Tetragonal CaYSb from first principles

CaYSb was built from CaScSb (P4/nmm) by replacing Sc by Y.

r2SCAN: meta-GGA DFT (our DFT code), gave the structure
PBEsol: plane-wave DFT (our DFT code), relaxed for itself

Computing times, on virtual CPUs of a shared AMD EPYC server
Method | k-points | One run
r2SCAN (our DFT code) | 9×9×5 | 53 s on 1 CPU
PBEsol (our DFT code) | 9×9×5 | 37 s on 1 CPU
rMS-RPBEl (VASP) | 9×9×5 | not given
LAK (VASP) | 9×9×5 | not given
HSE12s (our DFT code) | 7×7×4 | 50 s on 4 CPUs
HSE06 (our DFT code) | 7×7×4 | 64 s on 4 CPUs
One run is the wall time to compute the 6-atom cell from scratch, at fixed geometry with those k-points, plus any analysis of its bands, orbitals and charges, which differs between methods.

The plasma energy is the unscreened one, from the bands' slopes on the Fermi surface, which was sampled on a fine grid of its own, and not on the k-mesh. It is not the plasmon's energy, which is shifted by transitions between bands. Among metals that have been measured, Drude fits to optical data mostly come within 10% of such values for simple and noble metals. They are up to about 40% lower for transition metals and their compounds, and lower still for strongly correlated ones. The mean over directions is a root mean square. The product ρλ of resistivity and mean free path follows from the Fermi surface alone, which was sampled on a fine grid of its own, and not on the k-mesh. It assumes one mean free path λ for all electrons, and gives neither ρ nor λ by itself. The smaller it is, the less resistivity a thin film's or wire's surfaces add. As a guide to real films it is rough: among metals that have been measured, fits to resistivity against thickness match it for some, and are larger for most, at times tenfold. The mean over directions is a harmonic one.

The crystal is tetragonal (P4/nmm). Its primitive cell in JSON:
{"lattice_angstrom": [[4.6063, 0.0, 0.0], [0.0, 4.6063, 0.0], [0.0, 0.0, 8.5074]], "species": ["Ca", "Ca", "Y", "Y", "Sb", "Sb"], "fractional": [[0.5, 0.0, 0.348], [0.0, 0.5, 0.652], [0.0, 0.0, 0.0], [0.5, 0.5, 0.0], [0.5, 0.0, 0.7297], [0.0, 0.5, 0.2703]]}

Formation energy (eV/atom): r2SCAN gives −0.978, PBEsol gives −0.851
Volume per atom (Å³): r2SCAN gives 30.08, PBEsol gives 28.98
Drude plasma energy (mean over directions), in eV: r2SCAN gives 1.55, PBEsol gives 1.88
Resistivity times mean free path, ρλ (mean over directions), in 10⁻¹⁶ Ω m²: r2SCAN gives 53.4, PBEsol gives 31.0

It has no band gap in r2SCAN, and the states at the Fermi level are mainly Y d. It has none in HSE12s or HSE06 either.

At 0 K, r2SCAN finds no imaginary vibration in a supercell of 108 atoms.